Computed properties of Cd6ZnSe3Te4 (Cm)

The starting structure is that of CdTe (F-43m), with 3/7 of the Te replaced by Se and 1/7 of the Cd replaced by Zn in one ordered arrangement.

The geometry is from r2SCAN (our DFT code, 500 eV cutoff) under symmetry constraints. Values from PBEsol (our DFT code) and the machine-learned potential PET-OMat-S follow a separate relaxation.

Computing times, on virtual CPUs of a shared AMD EPYC server
Method | k-points | One run
r2SCAN (our DFT code) | 6×6×2 | 3.2 min on 2 CPUs
r2SCAN (VASP) | 6×6×2 | not given
PBEsol (our DFT code) | 6×6×2 | 3 min on 2 CPUs
LAK (VASP) | 6×6×2 | not given
HSE06 (our DFT code) | 3×3×1 | 1.9 min on 2 CPUs
PET-OMat-S | n/a | under 1 s on 1 CPU
One run is the wall time to compute the 14-atom cell from scratch, at fixed geometry with those k-points, plus any analysis of its bands, orbitals and charges, which differs between methods. Semilocal runs correct the energies, forces and stresses of HSE06 (our DFT code) for a coarse k-mesh, and a single run's time leaves them out.

The crystal is monoclinic (Cm). Its primitive cell in POSCAR format:
Cd6ZnSe3Te4
1.0
7.4069 -2.233 0.0062
7.4069 2.233 0.0062
-1.3356 0 13.2878
Zn Se Cd Te
1 3 6 4
Direct
0.15 0.15 0.5686
0.3913 0.3913 0.3108
0.8152 0.8152 0.0439
0.1041 0.1041 0.1845
0.991 0.991 0.0165
0.277 0.277 0.1425
0.5675 0.5675 0.2839
0.8618 0.8618 0.4134
0.4342 0.4342 0.7105
0.7175 0.7175 0.8653
0.6815 0.6815 0.4676
0.9765 0.9765 0.596
0.2496 0.2496 0.7446
0.5329 0.5329 0.902

Zn has 4 Te at 2.63 to 2.67 Å.

At 0 K, PBEsol finds no imaginary vibration at the zone centre.

Property | r2SCAN | PBEsol | PET-OMat-S
Formation energy (eV/atom) | −0.641 | −0.456 | −0.526
Bulk modulus (GPa) | n/a | 47 | 39
Shear modulus (GPa) | n/a | 16 | 15